Relaxed structures: RbC2N2I3

One point defect at a time was put into RbC2N2I3: N vacancy; I vacancy (4-fold site). The perfect cell has 32 atoms. Its lattice was held, and the atoms relaxed.

RbC2N2I3 (Pmmn), relaxed in r2SCAN (our DFT code):
{"group": "Pmmn", "origin": 2, "cell": {"a": 6.951, "b": 16.176, "c": 4.455}, "sites": [["C", "4e", 0.25, 0.0509, 0.2803], ["I", "2b", 0.25, 0.75, 0.8127], ["I", "4e", 0.25, 0.5681, 0.1212], ["N", "4e", 0.25, 0.1191, 0.3618], ["Rb", "2a", 0.25, 0.25, 0.8407]]}

RbC2N2I3 (Pmmn), relaxed in PBEsol+D3(BJ) (SIESTA):
{"group": "Pmmn", "origin": 2, "cell": {"a": 6.448, "b": 15.758, "c": 4.208}, "sites": [["C", "4e", 0.25, 0.0467, 0.2913], ["I", "2b", 0.25, 0.75, 0.7299], ["I", "4e", 0.25, 0.5731, 0.0922], ["N", "4e", 0.25, 0.118, 0.3911], ["Rb", "2a", 0.25, 0.25, 0.8616]]}

A neutral N vacancy in RbC2N2I3 (Pmmn), 32-atom cell, spin-polarized, relaxed in r2SCAN (our DFT code):
31
Lattice="-6.9507 0 -4.4547 6.9507 0 -4.4547 0 -16.1757 0" pbc="T T T"
I 0 -8.062 -8.192
Rb 0 -0.045 -8.164
N 0 -14.064 -6.067
C 0 -2.485 -5.999
C 0 -12.961 -5.703
I 0 -4.417 -5.459
I -3.409 -0.121 -5.249
I 3.409 -0.121 -5.249
Rb -3.452 -8.2 -5.094
Rb 3.452 -8.2 -5.094
I 0 -10.995 -4.978
I -3.453 -13.315 -3.874
I 3.453 -13.315 -3.874
I 0 -8.074 -3.779
I -3.579 -3.027 -3.821
I 3.579 -3.027 -3.821
Rb 0 -16.108 -3.706
C -3.477 -11.403 -3.158
C 3.477 -11.403 -3.158
C -3.611 -4.948 -3.103
C 3.611 -4.948 -3.103
N -3.491 -10.306 -2.781
N 3.491 -10.306 -2.781
N -3.606 -6.048 -2.733
N 3.606 -6.048 -2.733
N 0 -2.084 -1.643
N 0 -14.106 -1.5
C 0 -3.212 -1.37
C 0 -12.988 -1.185
I 0 -5.169 -0.75
I 0 -11.033 -0.552

A neutral N vacancy in RbC2N2I3 (Pmmn), 32-atom cell, spin-polarized, relaxed in PBEsol (our DFT code):
31
Lattice="-6.942 0 -4.3865 6.942 0 -4.3865 0 -15.9165 0" pbc="T T T"
I 0 -7.956 -8.063
Rb 0 -0.061 -8.052
N 0 -13.858 -5.962
C 0 -2.443 -5.956
C 0 -12.745 -5.603
I 0 -4.352 -5.366
I -3.395 -0.116 -5.19
I 3.395 -0.116 -5.19
Rb -3.446 -8.06 -4.98
Rb 3.446 -8.06 -4.98
I 0 -10.772 -4.9
I -3.444 -13.139 -3.837
I 3.444 -13.139 -3.837
I 0 -7.877 -3.766
I -3.607 -2.932 -3.773
I 3.607 -2.932 -3.773
Rb 0 -15.894 -3.69
C -3.471 -11.224 -3.11
C 3.471 -11.224 -3.11
C -3.665 -4.851 -3.034
C 3.665 -4.851 -3.034
N -3.485 -10.121 -2.726
N 3.485 -10.121 -2.726
N -3.661 -5.958 -2.66
N 3.661 -5.958 -2.66
N 0 -2.041 -1.614
N 0 -13.93 -1.502
C 0 -3.174 -1.327
C 0 -12.803 -1.19
I 0 -5.134 -0.691
I 0 -10.843 -0.556
